Relaxed structures: Ga3AlP3As

In Ga3AlP3As, one P atom in 12 (site 3 of 6) was replaced by O, Se or Te. All runs used one cell of 32 atoms, in which the atoms and the lattice relaxed.

Ga3AlP3As (Pmm2), relaxed in r2SCAN (our DFT code):
{"group": "Pmm2", "cell": {"a": 3.894, "b": 3.895, "c": 22.046}, "sites": [["Al", "1b", 0, 0.5, 0.6181], ["Al", "1c", 0.5, 0, 0.7504], ["As", "1a", 0, 0, 0.6843], ["As", "1d", 0.5, 0.5, 0.8163], ["Ga", "1b", 0, 0.5, 0.1273], ["Ga", "1b", 0, 0.5, 0.3724], ["Ga", "1b", 0, 0.5, 0.8822], ["Ga", "1c", 0.5, 0, 0.0048], ["Ga", "1c", 0.5, 0, 0.2499], ["Ga", "1c", 0.5, 0, 0.4949], ["P", "1a", 0, 0, 0.1886], ["P", "1a", 0, 0, 0.4336], ["P", "1a", 0, 0, 0.9435], ["P", "1d", 0.5, 0.5, 0.0661], ["P", "1d", 0.5, 0.5, 0.3111], ["P", "1d", 0.5, 0.5, 0.5566]]}

Ga3AlP3As (Pmm2), relaxed in PBEsol (our DFT code):
{"group": "Pmm2", "cell": {"a": 3.887, "b": 3.887, "c": 22.007}, "sites": [["Al", "1b", 0, 0.5, 0.6177], ["Al", "1c", 0.5, 0, 0.7504], ["As", "1a", 0, 0, 0.6841], ["As", "1d", 0.5, 0.5, 0.8167], ["Ga", "1b", 0, 0.5, 0.1275], ["Ga", "1b", 0, 0.5, 0.3722], ["Ga", "1b", 0, 0.5, 0.8827], ["Ga", "1c", 0.5, 0, 0.0051], ["Ga", "1c", 0.5, 0, 0.2498], ["Ga", "1c", 0.5, 0, 0.4945], ["P", "1a", 0, 0, 0.1887], ["P", "1a", 0, 0, 0.4333], ["P", "1a", 0, 0, 0.9439], ["P", "1d", 0.5, 0.5, 0.0663], ["P", "1d", 0.5, 0.5, 0.311], ["P", "1d", 0.5, 0.5, 0.5561]]}

Ga3AlP3As (Pmm2), relaxed in r2SCAN+D3(BJ)-ATM (our DFT code):
{"group": "Pmm2", "cell": {"a": 3.881, "b": 3.881, "c": 21.97}, "sites": [["Al", "1b", 0, 0.5, 0.6181], ["Al", "1c", 0.5, 0, 0.7504], ["As", "1a", 0, 0, 0.6842], ["As", "1d", 0.5, 0.5, 0.8163], ["Ga", "1b", 0, 0.5, 0.1273], ["Ga", "1b", 0, 0.5, 0.3724], ["Ga", "1b", 0, 0.5, 0.8823], ["Ga", "1c", 0.5, 0, 0.0048], ["Ga", "1c", 0.5, 0, 0.2498], ["Ga", "1c", 0.5, 0, 0.4949], ["P", "1a", 0, 0, 0.1886], ["P", "1a", 0, 0, 0.4336], ["P", "1a", 0, 0, 0.9435], ["P", "1d", 0.5, 0.5, 0.0661], ["P", "1d", 0.5, 0.5, 0.3111], ["P", "1d", 0.5, 0.5, 0.5565]]}

Ga3AlP3As (Pmm2), relaxed in LDA (CP2K):
{"group": "Pmm2", "cell": {"a": 3.86, "b": 3.86, "c": 21.85}, "sites": [["Al", "1a", 0, 0, 0.7504], ["Al", "1d", 0.5, 0.5, 0.6179], ["As", "1b", 0, 0.5, 0.8163], ["As", "1c", 0.5, 0, 0.6842], ["Ga", "1a", 0, 0, 0.0049], ["Ga", "1a", 0, 0, 0.2499], ["Ga", "1a", 0, 0, 0.4948], ["Ga", "1d", 0.5, 0.5, 0.1274], ["Ga", "1d", 0.5, 0.5, 0.3723], ["Ga", "1d", 0.5, 0.5, 0.8825], ["P", "1b", 0, 0.5, 0.0662], ["P", "1b", 0, 0.5, 0.3111], ["P", "1b", 0, 0.5, 0.5564], ["P", "1c", 0.5, 0, 0.1886], ["P", "1c", 0.5, 0, 0.4336], ["P", "1c", 0.5, 0, 0.9436]]}

O substituting for P (site 3 of 6) in Ga3AlP3As (Pmm2), 1 in 12, relaxed in r2SCAN (our DFT code):
32
Lattice="-3.8775 3.8705 0 -3.8775 -3.8705 0 3.8775 0 21.7151" pbc="T T T"
Ga -3.871 0 0.132
Ga -0.007 0 0.132
P -3.878 -1.935 1.492
P -3.878 1.935 1.492
Ga -1.939 -1.953 2.847
Ga -1.939 1.953 2.847
P -5.816 0 4.241
P -1.939 0 4.175
Ga -3.832 0 5.564
Ga -0.045 0 5.564
P -3.878 -1.935 6.926
P -3.878 1.935 6.926
Ga -1.939 -2.077 8.271
Ga -1.939 2.077 8.271
O -5.816 0 9.403
P -1.939 0 9.417
Ga -4.014 0 10.552
Ga 0.137 0 10.552
P 0 -1.935 11.917
P 0 1.935 11.917
Al -1.939 -1.889 13.28
Al -1.939 1.889 13.28
As 1.939 0 14.713
As -1.939 0 14.787
Al -3.899 0 16.212
Al 0.022 0 16.212
As 0 -1.935 17.675
As 0 1.935 17.675
Ga -1.939 -1.928 19.133
Ga -1.939 1.928 19.133
P -1.939 0 20.499
P 1.939 0 20.484

O substituting for P (site 3 of 6) in Ga3AlP3As (Pmm2), 1 in 12, relaxed in PBEsol (our DFT code):
32
Lattice="-3.8701 3.8642 0 -3.8701 -3.8642 0 3.8701 0 21.6668" pbc="T T T"
Ga -3.861 0 0.14
Ga -0.009 0 0.14
P -3.87 -1.932 1.495
P -3.87 1.932 1.495
Ga -1.935 -1.953 2.845
Ga -1.935 1.953 2.845
P -5.805 0 4.24
P -1.935 0 4.165
Ga -3.822 0 5.554
Ga -0.048 0 5.554
P -3.87 -1.932 6.911
P -3.87 1.932 6.911
Ga -1.935 -2.076 8.252
Ga -1.935 2.076 8.252
O -5.805 0 9.38
P -1.935 0 9.39
Ga -4.012 0 10.518
Ga 0.142 0 10.518
P 0 -1.932 11.876
P 0 1.932 11.876
Al -1.935 -1.879 13.239
Al -1.935 1.879 13.239
As 1.935 0 14.663
As -1.935 0 14.757
Al -3.899 0 16.177
Al 0.029 0 16.177
As 0 -1.932 17.643
As 0 1.932 17.643
Ga -1.935 -1.922 19.1
Ga -1.935 1.922 19.1
P 1.935 0 20.444
P -1.935 0 20.465

O substituting for P (site 3 of 6) in Ga3AlP3As (Pmm2), 1 in 12, relaxed in r2SCAN+D3(BJ)-ATM (our DFT code):
32
Lattice="-3.8635 3.858 0 -3.8635 -3.858 0 3.8635 0 21.6337" pbc="T T T"
Ga -3.856 0 0.133
Ga -0.007 0 0.133
P -3.864 -1.929 1.487
P -3.864 1.929 1.487
Ga -1.932 -1.947 2.837
Ga -1.932 1.947 2.837
P -5.795 0 4.226
P -1.932 0 4.16
Ga -3.818 0 5.545
Ga -0.045 0 5.545
P -3.864 -1.929 6.902
P -3.864 1.929 6.902
Ga -1.932 -2.07 8.243
Ga -1.932 2.07 8.243
O -5.795 0 9.373
P -1.932 0 9.381
Ga -4.003 0 10.511
Ga 0.14 0 10.511
P 0 -1.929 11.869
P 0 1.929 11.869
Al -1.932 -1.881 13.228
Al -1.932 1.881 13.228
As -1.932 0 14.732
As 1.932 0 14.652
Al -3.887 0 16.151
Al 0.023 0 16.151
As 0 -1.929 17.608
As 0 1.929 17.608
Ga -1.932 -1.921 19.062
Ga -1.932 1.921 19.062
P -1.932 0 20.423
P 1.932 0 20.407

O substituting for P (site 3 of 6) in Ga3AlP3As (Pmm2), 1 in 12, relaxed in HSE06 (our DFT code):
32
Lattice="-3.8779 3.8741 0 -3.8779 -3.8741 0 3.8779 0 21.8033" pbc="T T T"
Ga -3.872 0 0.128
Ga -0.006 0 0.128
P -3.878 -1.937 1.493
P -3.878 1.937 1.493
Ga -1.939 -1.955 2.854
Ga -1.939 1.955 2.854
P -1.939 0 4.189
P -5.817 0 4.25
Ga -3.833 0 5.582
Ga -0.045 0 5.582
P -3.878 -1.937 6.951
P -3.878 1.937 6.951
Ga -1.939 -2.077 8.304
Ga -1.939 2.077 8.304
O -5.817 0 9.455
P -1.939 0 9.46
Ga -4.016 0 10.613
Ga 0.138 0 10.613
P 0 -1.937 11.979
P 0 1.937 11.979
Al -1.939 -1.888 13.342
Al -1.939 1.888 13.342
As -1.939 0 14.85
As 1.939 0 14.771
Al -3.901 0 16.276
Al 0.023 0 16.276
As 0 -1.937 17.74
As 0 1.937 17.74
Ga -1.939 -1.93 19.205
Ga -1.939 1.93 19.205
P -1.939 0 20.576
P 1.939 0 20.562

Se substituting for P (site 3 of 6) in Ga3AlP3As (Pmm2), 1 in 12, relaxed in r2SCAN (our DFT code):
32
Lattice="-3.9114 3.9064 0 -3.9114 -3.9064 0 3.9114 0 22.0757" pbc="T T T"
Ga -3.913 0 0.101
Ga 0.002 0 0.101
P -3.911 -1.953 1.449
P -3.911 1.953 1.449
Ga -1.956 -1.947 2.785
Ga -1.956 1.947 2.785
P -5.867 0 4.125
P -1.956 0 4.145
Ga -3.921 0 5.462
Ga 0.01 0 5.462
P -3.911 -1.953 6.822
P -3.911 1.953 6.822
Ga -1.956 -1.843 8.102
Ga -1.956 1.843 8.102
Se -5.867 0 9.566
P -1.956 0 9.562
Ga -3.777 0 11.044
Ga -0.134 0 11.044
P 0 -1.953 12.329
P 0 1.953 12.329
Al -1.956 -1.959 13.684
Al -1.956 1.959 13.684
As -1.956 0 15.127
As 1.956 0 15.144
Al -3.907 0 16.596
Al -0.004 0 16.596
As 0 -1.953 18.038
As 0 1.953 18.038
Ga -1.956 -1.956 19.488
Ga -1.956 1.956 19.488
P -1.956 0 20.831
P 1.956 0 20.836

Se substituting for P (site 3 of 6) in Ga3AlP3As (Pmm2), 1 in 12, relaxed in PBEsol (our DFT code):
32
Lattice="-3.9023 3.8982 0 -3.9023 -3.8982 0 3.9023 0 22.0449" pbc="T T T"
Ga -3.905 0 0.106
Ga 0.003 0 0.106
P -3.902 -1.949 1.451
P -3.902 1.949 1.451
Ga -1.951 -1.943 2.782
Ga -1.951 1.943 2.782
P -5.853 0 4.118
P -1.951 0 4.139
Ga -3.912 0 5.453
Ga 0.01 0 5.453
P -3.902 -1.949 6.807
P -3.902 1.949 6.807
Ga -1.951 -1.841 8.089
Ga -1.951 1.841 8.089
Se -5.853 0 9.549
P -1.951 0 9.544
Ga -3.773 0 11.021
Ga -0.129 0 11.021
P 0 -1.949 12.304
P 0 1.949 12.304
Al -1.951 -1.957 13.659
Al -1.951 1.957 13.659
As -1.951 0 15.101
As 1.951 0 15.122
Al -3.897 0 16.575
Al -0.006 0 16.575
As 0 -1.949 18.021
As 0 1.949 18.021
Ga -1.951 -1.953 19.471
Ga -1.951 1.953 19.471
P -1.951 0 20.809
P 1.951 0 20.815

Se substituting for P (site 3 of 6) in Ga3AlP3As (Pmm2), 1 in 12, relaxed in r2SCAN+D3(BJ)-ATM (our DFT code):
32
Lattice="-3.898 3.892 0 -3.898 -3.892 0 3.898 0 21.9971" pbc="T T T"
Ga -3.9 0 0.101
Ga 0.002 0 0.101
P -3.898 -1.946 1.445
P -3.898 1.946 1.445
Ga -1.949 -1.94 2.775
Ga -1.949 1.94 2.775
P -5.847 0 4.111
P -1.949 0 4.13
Ga -3.907 0 5.442
Ga 0.009 0 5.442
P -3.898 -1.946 6.797
P -3.898 1.946 6.797
Ga -1.949 -1.838 8.075
Ga -1.949 1.838 8.075
Se -5.847 0 9.533
P -1.949 0 9.527
Ga -3.764 0 11.002
Ga -0.134 0 11.002
P 0 -1.946 12.284
P 0 1.946 12.284
Al -1.949 -1.952 13.635
Al -1.949 1.952 13.635
As -1.949 0 15.072
As 1.949 0 15.089
Al -3.893 0 16.536
Al -0.005 0 16.536
As 0 -1.946 17.974
As 0 1.946 17.974
Ga -1.949 -1.948 19.42
Ga -1.949 1.948 19.42
P -1.949 0 20.758
P 1.949 0 20.763

Se substituting for P (site 3 of 6) in Ga3AlP3As (Pmm2), 1 in 12, relaxed in HSE06 (our DFT code):
32
Lattice="-3.9256 3.9114 0 -3.9256 -3.9114 0 3.9256 0 22.123" pbc="T T T"
Ga -3.929 0 0.093
Ga 0.003 0 0.093
P -3.926 -1.956 1.45
P -3.926 1.956 1.45
Ga -1.963 -1.951 2.787
Ga -1.963 1.951 2.787
P -5.888 0 4.136
P -1.963 0 4.158
Ga -3.935 0 5.478
Ga 0.01 0 5.478
P -3.926 -1.956 6.845
P -3.926 1.956 6.845
Ga -1.963 -1.848 8.137
Ga -1.963 1.848 8.137
Se -5.888 0 9.606
P -1.963 0 9.591
Ga -3.788 0 11.067
Ga -0.138 0 11.067
P 0 -1.956 12.364
P 0 1.956 12.364
Al -1.963 -1.961 13.714
Al -1.963 1.961 13.714
As -1.963 0 15.157
As 1.963 0 15.174
Al -3.922 0 16.62
Al -0.004 0 16.62
As 0 -1.956 18.067
As 0 1.956 18.067
Ga -1.963 -1.958 19.518
Ga -1.963 1.958 19.518
P -1.963 0 20.869
P 1.963 0 20.875

Te substituting for P (site 3 of 6) in Ga3AlP3As (Pmm2), 1 in 12, relaxed in r2SCAN (our DFT code):
32
Lattice="-3.9216 3.9369 0 -3.9216 -3.9369 0 3.9216 0 22.1585" pbc="T T T"
Ga -3.924 0 0.09
Ga 0.003 0 0.09
P -3.922 -1.968 1.426
P -3.922 1.968 1.426
Ga -1.961 -1.961 2.758
Ga -1.961 1.961 2.758
P -5.882 0 4.08
P -1.961 0 4.109
Ga -3.94 0 5.42
Ga 0.018 0 5.42
P -3.922 -1.968 6.766
P -3.922 1.968 6.766
Ga -1.961 -1.8 8.052
Ga -1.961 1.8 8.052
Te -5.882 0 9.638
P -1.961 0 9.566
Ga -3.651 0 11.204
Ga -0.271 0 11.204
P 0 -1.968 12.443
P 0 1.968 12.443
Al -1.961 -1.981 13.794
Al -1.961 1.981 13.794
As -1.961 0 15.225
As 1.961 0 15.25
Al -3.913 0 16.693
Al -0.008 0 16.693
As 0 -1.968 18.126
As 0 1.968 18.126
Ga -1.961 -1.97 19.574
Ga -1.961 1.97 19.574
P -1.961 0 20.906
P 1.961 0 20.911

Te substituting for P (site 3 of 6) in Ga3AlP3As (Pmm2), 1 in 12, relaxed in PBEsol (our DFT code):
32
Lattice="-3.9212 3.917 0 -3.9212 -3.917 0 3.9212 0 22.1287" pbc="T T T"
Ga -3.925 0 0.096
Ga 0.004 0 0.096
P -3.921 -1.958 1.432
P -3.921 1.958 1.432
Ga -1.961 -1.947 2.755
Ga -1.961 1.947 2.755
P -5.882 0 4.073
P -1.961 0 4.114
Ga -3.945 0 5.408
Ga 0.024 0 5.408
P -3.921 -1.958 6.757
P -3.921 1.958 6.757
Ga -1.961 -1.774 8.027
Ga -1.961 1.774 8.027
Te -5.882 0 9.597
P -1.961 0 9.571
Ga -3.697 0 11.156
Ga -0.225 0 11.156
P 0 -1.958 12.424
P 0 1.958 12.424
Al -1.961 -1.978 13.772
Al -1.961 1.978 13.772
As -1.961 0 15.199
As 1.961 0 15.239
Al -3.909 0 16.676
Al -0.012 0 16.676
As 0 -1.958 18.115
As 0 1.958 18.115
Ga -1.961 -1.962 19.558
Ga -1.961 1.962 19.558
P -1.961 0 20.888
P 1.961 0 20.897

Te substituting for P (site 3 of 6) in Ga3AlP3As (Pmm2), 1 in 12, relaxed in r2SCAN+D3(BJ)-ATM (our DFT code):
32
Lattice="-3.9091 3.9204 0 -3.9091 -3.9204 0 3.9091 0 22.0743" pbc="T T T"
Ga -3.912 0 0.091
Ga 0.003 0 0.091
P -3.909 -1.96 1.422
P -3.909 1.96 1.422
Ga -1.955 -1.952 2.748
Ga -1.955 1.952 2.748
P -5.864 0 4.064
P -1.955 0 4.096
Ga -3.929 0 5.398
Ga 0.019 0 5.398
P -3.909 -1.96 6.741
P -3.909 1.96 6.741
Ga -1.955 -1.791 8.019
Ga -1.955 1.791 8.019
P -1.955 0 9.531
Te -5.864 0 9.598
Ga -3.645 0 11.156
Ga -0.264 0 11.156
P 0 -1.96 12.395
P 0 1.96 12.395
Al -1.955 -1.973 13.741
Al -1.955 1.973 13.741
As -1.955 0 15.166
As 1.955 0 15.193
Al -3.9 0 16.63
Al -0.009 0 16.63
As 0 -1.96 18.059
As 0 1.96 18.059
Ga -1.955 -1.963 19.501
Ga -1.955 1.963 19.501
P -1.955 0 20.828
P 1.955 0 20.834

Te substituting for P (site 3 of 6) in Ga3AlP3As (Pmm2), 1 in 12, relaxed in HSE06 (our DFT code):
32
Lattice="-3.9386 3.9286 0 -3.9386 -3.9286 0 3.9386 0 22.2467" pbc="T T T"
Ga -3.941 0 0.08
Ga 0.002 0 0.08
P -3.939 -1.964 1.431
P -3.939 1.964 1.431
Ga -1.969 -1.956 2.764
Ga -1.969 1.956 2.764
P -5.908 0 4.103
P -1.969 0 4.134
Ga -3.958 0 5.444
Ga 0.019 0 5.444
P -3.939 -1.964 6.807
P -3.939 1.964 6.807
Ga -1.969 -1.78 8.084
Ga -1.969 1.78 8.084
P -1.969 0 9.634
Te -5.908 0 9.671
Ga -3.701 0 11.237
Ga -0.238 0 11.237
P 0 -1.964 12.507
P 0 1.964 12.507
Al -1.969 -1.977 13.854
Al -1.969 1.977 13.854
As -1.969 0 15.289
As 1.969 0 15.313
Al -3.932 0 16.752
Al -0.007 0 16.752
As 0 -1.964 18.192
As 0 1.964 18.192
Ga -1.969 -1.966 19.639
Ga -1.969 1.966 19.639
P -1.969 0 20.985
P 1.969 0 20.989

Te substituting for P (site 3 of 6) in Ga3AlP3As (Pmm2), 1 in 12, relaxed in LDA (CP2K):
32
Lattice="-3.894 3.8919 0 -3.894 -3.8919 0 3.894 0 21.9817" pbc="T T T"
Ga -3.898 0 0.092
Ga 0.004 0 0.092
P -3.894 -1.946 1.419
P -3.894 1.946 1.419
Ga -1.947 -1.935 2.734
Ga -1.947 1.935 2.734
P -5.841 0 4.042
P -1.947 0 4.084
Ga -3.919 0 5.371
Ga 0.025 0 5.371
P -3.894 -1.946 6.712
P -3.894 1.946 6.712
Ga -1.947 -1.766 7.978
Ga -1.947 1.766 7.978
Te -5.841 0 9.537
P -1.947 0 9.509
Ga -3.673 0 11.085
Ga -0.221 0 11.085
P 0 -1.946 12.35
P 0 1.946 12.35
Al -1.947 -1.966 13.687
Al -1.947 1.966 13.687
As -1.947 0 15.101
As 1.947 0 15.141
Al -3.882 0 16.565
Al -0.012 0 16.565
As 0 -1.946 17.988
As 0 1.946 17.988
Ga -1.947 -1.95 19.426
Ga -1.947 1.95 19.426
P -1.947 0 20.745
P 1.947 0 20.754
